Crystal record: Al4PSbAs2 (I-4)

Al4PSbAs2 was derived from Al4PAs3 (I-42m; itself made from AlAs by substitution) by replacing 33.3% of the As by Sb in an ordered pattern.

PBEsol: plane-wave DFT (VASP), gave the structure
G0W0@PBE: many-body GW (VASP), at the PBEsol geometry
MACE-MPA-0: machine-learned potential, relaxed for itself

Computing times, on virtual CPUs of a shared server
Method | k-points | One run
PBEsol (VASP) | 6×6×6 | not given
r2SCAN (GPAW) | 6×6×6 | 5.1 min on 2 CPUs
HSE06@PBE (GPAW) | 4×4×4 | 5.9 min on 2 CPUs
G0W0@PBE (VASP) | 3×3×3 | not given
MACE-MPA-0 | n/a | under 1 s on 1 CPU
One run is the wall time to compute the 8-atom cell from scratch, at fixed geometry with those k-points, plus any analysis of its bands, orbitals and charges, which differs between methods.

The G0W0@PBE k-mesh misses a band edge, which was reached by a step of 0.54 eV along the PBEsol bands. The formation energy's elemental references include orthorhombic P.

data_Al4PSbAs2
_symmetry_space_group_name_H-M 'I-4'
_symmetry_Int_Tables_number 82
_cell_length_a 5.75
_cell_length_b 5.75
_cell_length_c 11.475
_cell_angle_alpha 90
_cell_angle_beta 90
_cell_angle_gamma 90
loop_
_atom_site_label
_atom_site_fract_x
_atom_site_fract_y
_atom_site_fract_z
Al1 0.2308 0.2564 0.118
P1 0 0 0
Sb1 0.5 0 0.25
As1 0 0 0.5
As2 0 0.5 0.25

At 0 K, PBEsol finds no imaginary vibration at the zone centre. Its PBEsol energy of mixing from Al4PAs3 and Al4PSb3 in the I-42m structure is +18 meV/atom.

Band gap (eV): PBEsol gives 0.96, G0W0@PBE gives 1.68
Formation energy (eV/atom): PBEsol gives −0.360, MACE-MPA-0 gives −0.413
Volume per atom (Å³): PBEsol gives 23.71, MACE-MPA-0 gives 23.94
Bulk modulus (GPa): PBEsol gives 70, MACE-MPA-0 gives 77

In PBEsol the gap is nearly direct; the valence edge is mainly As p and Sb p.